Relaxed structures: In4N2AsSb

In In4N2AsSb, every In atom was replaced by Al or Ga. Each began in the structure of In4N2AsSb, and the atoms and the lattice relaxed within its symmetry.

In4N2AsSb (Pmm2), relaxed in PBEsol (our DFT code):
{"group": "Pmm2", "cell": {"a": 3.836, "b": 8.026, "c": 5.794}, "sites": [["As", "1d", 0.5, 0.5, 0.9958], ["In", "1a", 0, 0, 0.3463], ["In", "1b", 0, 0.5, 0.2926], ["In", "2h", 0.5, 0.266, 0.6914], ["N", "2g", 0, 0.2594, 0.4962], ["Sb", "1c", 0.5, 0, 0.9899]]}

In4N2AsSb (Pmm2), relaxed in rev-vdW-DF2 (VASP):
{"group": "Pmm2", "cell": {"a": 3.872, "b": 8.102, "c": 5.858}, "sites": [["As", "1d", 0.5, 0.5, 0.9957], ["In", "1a", 0, 0, 0.3448], ["In", "1b", 0, 0.5, 0.2921], ["In", "2h", 0.5, 0.2658, 0.6923], ["N", "2g", 0, 0.2594, 0.4965], ["Sb", "1c", 0.5, 0, 0.9898]]}

In4N2AsSb (Pmm2), relaxed in TM (VASP):
{"group": "Pmm2", "cell": {"a": 3.85, "b": 8.058, "c": 5.755}, "sites": [["As", "1d", 0.5, 0.5, 0.9959], ["In", "1a", 0, 0, 0.3488], ["In", "1b", 0, 0.5, 0.2929], ["In", "2h", 0.5, 0.266, 0.6905], ["N", "2g", 0, 0.2594, 0.4954], ["Sb", "1c", 0.5, 0, 0.9904]]}

In4N2AsSb (Pmm2), relaxed in HSE06 (our DFT code):
{"group": "Pmm2", "cell": {"a": 3.884, "b": 8.012, "c": 5.761}, "sites": [["As", "1d", 0.5, 0.5, 0.9973], ["In", "1a", 0, 0, 0.3404], ["In", "1b", 0, 0.5, 0.2914], ["In", "2h", 0.5, 0.2649, 0.6913], ["N", "2g", 0, 0.2586, 0.4978], ["Sb", "1c", 0.5, 0, 0.9929]]}

In4N2AsSb (Pmm2), relaxed in LDA (CP2K):
{"group": "Pmm2", "cell": {"a": 3.846, "b": 7.943, "c": 5.739}, "sites": [["As", "1d", 0.5, 0.5, 0.9976], ["In", "1a", 0, 0, 0.34], ["In", "1b", 0, 0.5, 0.2915], ["In", "2h", 0.5, 0.2651, 0.692], ["N", "2g", 0, 0.2588, 0.4973], ["Sb", "1c", 0.5, 0, 0.9922]]}

Al4N2AsSb (Pmm2), relaxed in PBEsol (our DFT code):
{"group": "Pmm2", "cell": {"a": 3.245, "b": 7.454, "c": 5.439}, "sites": [["Al", "1a", 0, 0, 0.4007], ["Al", "1b", 0, 0.5, 0.3156], ["Al", "2h", 0.5, 0.2621, 0.6708], ["As", "1d", 0.5, 0.5, 0.9771], ["N", "2g", 0, 0.2745, 0.4889], ["Sb", "1c", 0.5, 0, 0.9873]]}

Al4N2AsSb (Pmm2), relaxed in TM (VASP):
{"group": "Pmm2", "cell": {"a": 3.173, "b": 7.521, "c": 5.462}, "sites": [["Al", "1a", 0, 0, 0.41], ["Al", "1b", 0, 0.5, 0.3183], ["Al", "2h", 0.5, 0.2605, 0.6709], ["As", "1d", 0.5, 0.5, 0.9719], ["N", "2g", 0, 0.2778, 0.4859], ["Sb", "1c", 0.5, 0, 0.9863]]}

Al4N2AsSb (Pmm2), relaxed in HSE06 (our DFT code):
{"group": "Pmm2", "cell": {"a": 3.279, "b": 7.434, "c": 5.39}, "sites": [["Al", "1a", 0, 0, 0.4017], ["Al", "1b", 0, 0.5, 0.308], ["Al", "2h", 0.5, 0.2668, 0.6718], ["As", "1d", 0.5, 0.5, 0.9814], ["N", "2g", 0, 0.2738, 0.4908], ["Sb", "1c", 0.5, 0, 0.9836]]}

Ga4N2AsSb (Pmm2), unstable to distortion according to a learned potential, relaxed in PBEsol (our DFT code):
{"group": "Pmm2", "cell": {"a": 3.168, "b": 8.206, "c": 5.562}, "sites": [["As", "1d", 0.5, 0.5, 0.9828], ["Ga", "1a", 0, 0, 0.4005], ["Ga", "1b", 0, 0.5, 0.3265], ["Ga", "2h", 0.5, 0.2772, 0.6844], ["N", "2g", 0, 0.2961, 0.4937], ["Sb", "1c", 0.5, 0, 0.9339]]}

Ga4N2AsSb (Pmm2), unstable to distortion according to a learned potential, relaxed in rev-vdW-DF2 (VASP):
{"group": "Pmm2", "cell": {"a": 3.198, "b": 8.296, "c": 5.632}, "sites": [["As", "1d", 0.5, 0.5, 0.9855], ["Ga", "1a", 0, 0, 0.3956], ["Ga", "1b", 0, 0.5, 0.3276], ["Ga", "2h", 0.5, 0.2789, 0.6847], ["N", "2g", 0, 0.2982, 0.4964], ["Sb", "1c", 0.5, 0, 0.9292]]}

Ga4N2AsSb (Pmm2), unstable to distortion according to a learned potential, relaxed in r2SCAN (our DFT code):
{"group": "Pmm2", "cell": {"a": 3.182, "b": 8.262, "c": 5.587}, "sites": [["As", "1d", 0.5, 0.5, 0.9868], ["Ga", "1a", 0, 0, 0.3936], ["Ga", "1b", 0, 0.5, 0.3272], ["Ga", "2h", 0.5, 0.28, 0.6849], ["N", "2g", 0, 0.2998, 0.4981], ["Sb", "1c", 0.5, 0, 0.9264]]}

Ga4N2AsSb (Pmm2), unstable to distortion according to a learned potential, relaxed in HSE06 (our DFT code):
{"group": "Pmm2", "cell": {"a": 3.197, "b": 8.369, "c": 5.514}, "sites": [["As", "1d", 0.5, 0.5, 0.9833], ["Ga", "1a", 0, 0, 0.3894], ["Ga", "1b", 0, 0.5, 0.3362], ["Ga", "2h", 0.5, 0.2762, 0.6833], ["N", "2g", 0, 0.3003, 0.4987], ["Sb", "1c", 0.5, 0, 0.9271]]}

Ga4N2AsSb (Pmm2), unstable to distortion according to a learned potential, relaxed in LDA (CP2K):
{"group": "Pmm2", "cell": {"a": 3.165, "b": 8.108, "c": 5.512}, "sites": [["As", "1d", 0.5, 0.5, 0.9821], ["Ga", "1a", 0, 0, 0.3959], ["Ga", "1b", 0, 0.5, 0.325], ["Ga", "2h", 0.5, 0.2751, 0.6859], ["N", "2g", 0, 0.2941, 0.4936], ["Sb", "1c", 0.5, 0, 0.938]]}
